Relaxed structures: Cs2PtC2

In Cs2PtC2, one Pt atom in 6 was replaced by Cu or Au. All runs used one cell of 30 atoms, in which the atoms and the lattice relaxed.

Cs2PtC2 (P-3m1), relaxed in PBEsol (VASP):
{"group": "P-3m1", "cell": {"a": 5.584, "c": 5.215}, "sites": [["C", "2c", 0, 0, 0.378], ["Cs", "2d", "1/3", "2/3", 0.2699], ["Pt", "1a", 0, 0, 0]]}

Cu substituting for Pt in Cs2PtC2 (P-3m1), 1 in 6, spin-polarized, relaxed in PBEsol (VASP):
{"group": "P-31m", "cell": {"a": 9.706, "c": 10.337}, "sites": [["C", "2e", 0, 0, 0.1819], ["C", "2e", 0, 0, 0.3066], ["C", "4h", "1/3", "2/3", 0.1886], ["C", "4h", "1/3", "2/3", 0.3114], ["Cs", "6k", 0, 0.3333, 0.6333], ["Cs", "6k", 0, 0.3394, 0.1408], ["Cu", "1a", 0, 0, 0], ["Pt", "1b", 0, 0, 0.5], ["Pt", "2c", "1/3", "2/3", 0], ["Pt", "2d", "1/3", "2/3", 0.5]]}

Au substituting for Pt in Cs2PtC2 (P-3m1), 1 in 6, spin-polarized, relaxed in PBEsol (VASP):
{"group": "P-31m", "cell": {"a": 9.719, "c": 10.419}, "sites": [["Au", "1a", 0, 0, 0], ["C", "2e", 0, 0, 0.1897], ["C", "2e", 0, 0, 0.3121], ["C", "4h", "1/3", "2/3", 0.1889], ["C", "4h", "1/3", "2/3", 0.3112], ["Cs", "6k", 0, 0.3331, 0.6326], ["Cs", "6k", 0, 0.3416, 0.142], ["Pt", "1b", 0, 0, 0.5], ["Pt", "2c", "1/3", "2/3", 0], ["Pt", "2d", "1/3", "2/3", 0.5]]}
